Relaxed structures: BaC2

Films of BaC2 with (010) faces were cut to different thicknesses. Each has the bulk's composition, and bare surfaces. The in-plane lattice was held at the bulk's, and all atoms relaxed.

BaC2 (C2/c), relaxed in r2SCAN+rVV10+SOC:
{"group": "C2/c", "cell": {"a": 7.509, "b": 4.756, "c": 8.12, "beta": 108.21}, "sites": [["Ba", "4e", 0, 0.184, 0.75], ["C", "8f", 0.229, 0.3502, 0.4472]]}

The (010) surface of BaC2 (C2/c), 4.7 Å film, relaxed in HSE06:
12
Lattice="8.2312 0.1529 0 -2.6181 7.1103 0 0 0 16.2868" pbc="T T F"
C -0.282 1.589 6.772
C 1.78 5.597 6.772
Ba 2.058 0.038 6.886
Ba 4.864 3.67 7.434
C 7.13 2.003 7.683
C 2.598 5.337 7.683
C 3.015 1.926 8.604
C -1.517 5.261 8.604
Ba 0.749 3.593 8.853
Ba 6.173 0.115 9.401
C 3.833 1.666 9.514
C 5.896 5.674 9.514

The (010) surface of BaC2 (C2/c), 4.7 Å film, relaxed in PBEsol:
12
Lattice="8.155 0 0 -2.7247 7.0511 0 0 0 16.2868" pbc="T T F"
C -0.301 1.504 6.808
C 1.654 5.547 6.808
Ba 2.039 0 6.94
Ba 4.754 3.526 7.394
C 6.998 1.888 7.654
C 2.509 5.163 7.654
C 2.921 1.888 8.632
C -1.568 5.163 8.632
Ba 0.676 3.526 8.893
Ba 6.116 0 9.347
C 3.776 1.504 9.478
C 5.731 5.547 9.478

The (010) surface of BaC2 (C2/c), 4.7 Å film, relaxed in r2SCAN:
12
Lattice="8.2473 0.1533 0 -2.623 7.1188 0 0 0 16.2868" pbc="T T F"
Ba 2.062 0.038 6.849
C -0.291 1.607 6.769
C 1.792 5.589 6.769
Ba 4.874 3.674 7.418
C 7.144 1.993 7.697
C 2.603 5.356 7.697
C 3.021 1.916 8.59
C -1.52 5.279 8.59
Ba 0.75 3.598 8.869
Ba 6.185 0.115 9.438
C 3.833 1.683 9.518
C 5.915 5.666 9.518

The (010) surface of BaC2 (C2/c), 4.7 Å film, relaxed in r2SCAN+rVV10+SOC:
12
Lattice="8.1896 0.1677 0 -2.5914 7.074 0 0 0 16.2868" pbc="T T F"
Ba 2.047 0.042 6.817
C -0.296 1.621 6.753
C 1.8 5.537 6.753
Ba 4.847 3.663 7.4
C 7.109 1.98 7.714
C 2.584 5.345 7.714
C 3.014 1.897 8.573
C -1.511 5.261 8.573
Ba 0.752 3.579 8.887
Ba 6.142 0.126 9.47
C 3.799 1.704 9.534
C 5.894 5.621 9.534

The (010) surface of BaC2 (C2/c), 7.1 Å film, relaxed in HSE06:
18
Lattice="8.2312 0.1529 0 -2.6181 7.1103 0 0 0 18.6388" pbc="T T F"
Ba 4.864 3.67 6.8
C -0.142 1.616 6.932
C 1.639 5.571 6.932
Ba 2.058 0.038 7.448
C 7.062 2.169 7.525
C 2.667 5.171 7.525
C 3.646 2.034 8.75
C 6.083 5.306 8.75
Ba 0.749 3.593 9.281
Ba 6.173 0.115 9.357
C 3.276 1.674 9.889
C -1.779 5.513 9.889
C -0.139 1.539 11.113
C 1.637 5.647 11.113
Ba 4.864 3.67 11.19
C 7.064 2.092 11.707
C 2.665 5.247 11.707
Ba 2.058 0.038 11.839

The (010) surface of BaC2 (C2/c), 7.1 Å film, relaxed in PBEsol:
18
Lattice="8.155 0 0 -2.7247 7.0511 0 0 0 18.6388" pbc="T T F"
Ba 4.754 3.526 6.792
C -0.196 1.546 6.991
C 1.549 5.505 6.991
Ba 2.039 0 7.468
C 6.949 2.072 7.535
C 2.559 4.979 7.535
C 3.602 1.935 8.749
C 5.906 5.116 8.749
Ba 6.116 0 9.323
Ba 0.676 3.526 9.316
C 3.191 1.59 9.889
C -1.838 5.461 9.889
C -0.156 1.454 11.104
C 1.509 5.598 11.104
Ba 4.754 3.526 11.171
C 6.989 1.98 11.648
C 2.519 5.071 11.648
Ba 2.039 0 11.847

The (010) surface of BaC2 (C2/c), 7.1 Å film, relaxed in r2SCAN:
18
Lattice="8.2473 0.1533 0 -2.623 7.1188 0 0 0 18.6388" pbc="T T F"
Ba 4.874 3.674 6.784
C -0.141 1.63 6.924
C 1.642 5.566 6.924
Ba 2.062 0.038 7.452
C 7.073 2.166 7.526
C 2.675 5.183 7.526
C 3.656 2.042 8.751
C 6.092 5.307 8.751
Ba 0.75 3.598 9.272
Ba 6.185 0.115 9.367
C 3.28 1.671 9.888
C -1.779 5.525 9.888
C -0.138 1.547 11.112
C 1.638 5.648 11.112
Ba 4.874 3.674 11.187
C 7.077 2.083 11.715
C 2.671 5.266 11.715
Ba 2.062 0.038 11.855

The (010) surface of BaC2 (C2/c), 7.1 Å film, relaxed in r2SCAN+rVV10+SOC:
18
Lattice="8.1896 0.1677 0 -2.5914 7.074 0 0 0 18.6388" pbc="T T F"
Ba 4.847 3.663 6.782
C -0.138 1.636 6.898
C 1.642 5.522 6.898
Ba 2.047 0.042 7.449
C 7.03 2.154 7.54
C 2.663 5.172 7.54
C 3.629 2.041 8.75
C 6.064 5.285 8.75
Ba 0.752 3.579 9.258
Ba 6.142 0.126 9.381
C 3.265 1.664 9.889
C -1.762 5.494 9.889
C -0.136 1.551 11.098
C 1.64 5.607 11.098
Ba 4.847 3.663 11.19
C 7.032 2.069 11.74
C 2.661 5.257 11.74
Ba 2.047 0.042 11.857

The (010) surface of BaC2 (C2/c), 9.4 Å film, relaxed in HSE06:
24
Lattice="8.2312 0.1529 0 -2.6181 7.1103 0 0 0 20.9908" pbc="T T F"
Ba 2.058 0.038 6.729
C -0.237 1.637 6.736
C 1.735 5.55 6.736
Ba 4.864 3.67 7.411
C 7.083 2.012 7.566
C 2.645 5.328 7.566
C 3.145 1.696 8.724
C -1.647 5.491 8.724
Ba 0.749 3.593 8.971
Ba 6.173 0.115 9.461
C 3.842 1.976 9.723
C 5.886 5.364 9.723
C -0.273 1.9 11.268
C 1.771 5.287 11.268
Ba 2.058 0.038 11.53
Ba 4.864 3.67 12.02
C 7.26 1.772 12.267
C 2.469 5.567 12.267
C 2.968 1.935 13.424
C -1.47 5.252 13.424
Ba 0.749 3.593 13.58
Ba 6.173 0.115 14.262
C 3.879 1.714 14.255
C 5.85 5.626 14.255

The (010) surface of BaC2 (C2/c), 9.4 Å film, relaxed in PBEsol:
24
Lattice="8.155 0 0 -2.7247 7.0511 0 0 0 20.9908" pbc="T T F"
Ba 2.039 0 6.797
C -0.299 1.513 6.804
C 1.652 5.538 6.804
Ba 4.754 3.526 7.381
C 6.958 1.897 7.604
C 2.55 5.154 7.604
C 3.054 1.693 8.734
C -1.702 5.358 8.734
Ba 0.676 3.526 9.004
Ba 6.116 0 9.472
C 3.803 1.797 9.744
C 5.705 5.255 9.744
C -0.275 1.797 11.247
C 1.628 5.255 11.247
Ba 2.039 0 11.519
Ba 4.754 3.526 11.986
C 7.132 1.693 12.257
C 2.376 5.358 12.257
C 2.881 1.897 13.387
C -1.528 5.154 13.387
Ba 0.676 3.526 13.61
Ba 6.116 0 14.194
C 3.778 1.513 14.187
C 5.73 5.538 14.187

The (010) surface of BaC2 (C2/c), 9.4 Å film, relaxed in r2SCAN:
24
Lattice="8.2473 0.1533 0 -2.623 7.1188 0 0 0 20.9908" pbc="T T F"
Ba 2.062 0.038 6.708
C -0.244 1.648 6.731
C 1.745 5.547 6.731
Ba 4.874 3.674 7.396
C 7.095 2.005 7.573
C 2.653 5.343 7.573
C 3.144 1.693 8.721
C -1.643 5.502 8.721
Ba 0.75 3.598 8.973
Ba 6.185 0.115 9.487
C 3.847 1.981 9.718
C 5.9 5.368 9.718
C -0.276 1.904 11.272
C 1.777 5.292 11.272
Ba 2.062 0.038 11.504
Ba 4.874 3.674 12.018
C 7.267 1.77 12.27
C 2.481 5.579 12.27
C 2.971 1.929 13.417
C -1.47 5.267 13.417
Ba 0.75 3.598 13.595
Ba 6.185 0.115 14.283
C 3.879 1.725 14.259
C 5.869 5.624 14.259

The (010) surface of BaC2 (C2/c), 9.4 Å film, relaxed in r2SCAN+rVV10+SOC:
24
Lattice="8.1896 0.1677 0 -2.5914 7.074 0 0 0 20.9908" pbc="T T F"
Ba 2.047 0.042 6.696
C -0.246 1.661 6.717
C 1.75 5.497 6.717
Ba 4.847 3.663 7.389
C 7.056 1.994 7.591
C 2.637 5.332 7.591
C 3.128 1.68 8.716
C -1.625 5.478 8.716
Ba 0.752 3.579 8.982
Ba 6.142 0.126 9.512
C 3.815 1.986 9.72
C 5.879 5.339 9.72
C -0.28 1.902 11.271
C 1.784 5.256 11.271
Ba 2.047 0.042 11.479
Ba 4.847 3.663 12.009
C 7.223 1.764 12.275
C 2.47 5.562 12.275
C 2.962 1.91 13.4
C -1.458 5.248 13.4
Ba 0.752 3.579 13.601
Ba 6.142 0.126 14.295
C 3.849 1.745 14.274
C 5.844 5.581 14.274
